Relaxed structures: Zr4NO

Films of Zr4NO with (110) faces were cut to different thicknesses. Each has the bulk's composition, and bare surfaces. Indices refer to the conventional cell of the ordered crystal (I41md). On the tetragonal axes of the simpler crystal in which N and O aren't told apart, (110) is of the type {100}. The in-plane lattice was held at the bulk's, and all atoms relaxed.

The (110) surface of Zr4NO (I41md), 5.4 Å film, relaxed in PBEsol (Quantum ESPRESSO):
12
Lattice="6.2766 -0.0006 0 -2.8846 5.5745 0 0 0 17.9058" pbc="T T F"
Zr 2.928 1.976 6.897
Zr -1.7 4.999 6.991
O 4.779 2.886 7.477
N 3.139 0.011 7.576
Zr 0.589 3.492 8.275
Zr 5.101 0.702 8.426
Zr 3.659 3.489 9.48
Zr 2.031 0.704 9.63
N 1.696 2.799 10.329
O 6.222 0.099 10.429
Zr -0.257 2.211 10.915
Zr 1.486 4.763 11.008

The (110) surface of Zr4NO (I41md), 8.0 Å film, relaxed in PBEsol (Quantum ESPRESSO):
18
Lattice="6.2766 -0.0006 0 -2.8846 5.5745 0 0 0 20.5881" pbc="T T F"
Zr 2.948 1.976 6.832
Zr -1.598 4.912 6.882
O -1.449 2.839 7.491
N 0.315 5.554 7.507
Zr 5.125 0.691 8.375
Zr 0.615 3.495 8.37
Zr 3.679 3.497 9.43
Zr 2.031 0.725 9.475
O 0.016 0.026 10.294
N 1.709 2.809 10.294
Zr -0.289 2.137 11.113
Zr 1.415 4.874 11.159
Zr 2.822 2.153 12.218
Zr -1.741 4.869 12.213
O 3.188 0.018 13.097
N 4.788 2.832 13.081
Zr 5.098 0.837 13.706
Zr 0.401 3.527 13.756

The (110) surface of Zr4NO (I41md), 10.7 Å film, relaxed in PBEsol (Quantum ESPRESSO):
24
Lattice="6.2766 -0.0006 0 -2.8846 5.5745 0 0 0 23.2704" pbc="T T F"
Zr 2.916 1.989 6.783
Zr -1.636 4.941 6.848
O 4.795 2.857 7.449
N 0.292 5.57 7.463
Zr 5.077 0.717 8.38
Zr 0.57 3.529 8.369
Zr 1.989 0.755 9.41
Zr 3.644 3.512 9.367
O -0.003 0.03 10.266
N 1.689 2.824 10.25
Zr -0.26 2.117 11.163
Zr 1.438 4.862 11.152
Zr 2.879 2.117 12.107
Zr -1.7 4.862 12.118
O 3.135 0.03 13.005
N -1.449 2.824 13.02
Zr 5.127 0.754 13.861
Zr 0.506 3.512 13.904
Zr 1.938 0.718 14.891
Zr 3.708 3.529 14.901
O 1.657 2.858 15.821
N -2.846 5.571 15.807
Zr 1.502 4.941 16.422
Zr -0.222 1.99 16.487
